Crystal record: Hg3SSeTe (Imm2)

This crystal was derived from Pb3SSeTe (Imm2; itself made from PbS by substitution) by replacing Pb by Hg.

Structure relaxed by PBE in the program GPAW. Also run on that structure: LAK (VASP). Relaxed separately: the machine-learned potential PET-OMat-S and PBEsol (VASP).

Computing times, on virtual CPUs of a shared server
Method | k-points | One run
PBE (GPAW) | 8×8×8 | 2.5 min on 6 CPUs
PBEsol (VASP) | 8×8×8 | not given
LAK (VASP) | 8×8×8 | not given
PET-OMat-S | n/a | under 1 s on 1 CPU
One run is the wall time to compute the 6-atom cell from scratch, at fixed geometry with those k-points, plus any analysis of its bands, orbitals and charges, which differs between methods.

A machine-learned potential finds that this structure, once disturbed, distorts and gains at least 101 meV per atom. The density of states is a broadened average over interpolated bands, and can be 20% or more from the value at the Fermi level itself. The formation energy's elemental references include the S8 molecule.

Property | Method and value
Formation energy (eV/atom) | PBE gives −0.041, PET-OMat-S gives 0.010, PBEsol gives −0.063
Volume per atom (Å³) | PBE gives 25.10, PET-OMat-S gives 25.23, PBEsol gives 23.56
Density of states at E_F (states/eV per atom) | PBE gives 0.45, LAK gives 0.38, PBEsol gives 0.45

It has no band gap in PBE. In VASP, PBE gives a formation energy of 0.007 eV/atom. Local-orbital revPBE in the program SIESTA disagrees on the formation energy, giving −0.290 eV/atom.

At 0 K, PET-OMat-S finds it unstable, with imaginary vibration at the zone centre (down to 49i cm⁻¹).

data_Hg3SSeTe
_symmetry_space_group_name_H-M 'Imm2'
_symmetry_Int_Tables_number 44
_cell_length_a 4.075
_cell_length_b 5.942
_cell_length_c 12.442
_cell_angle_alpha 90
_cell_angle_beta 90
_cell_angle_gamma 90
loop_
_atom_site_label
_atom_site_fract_x
_atom_site_fract_y
_atom_site_fract_z
S1 0 0.5 0.3355
Se1 0.5 0 0.4979
Te1 0.5 0 0.1663
Hg1 0 0 0.9813
Hg2 0 0 0.6754
Hg3 0 0 0.3436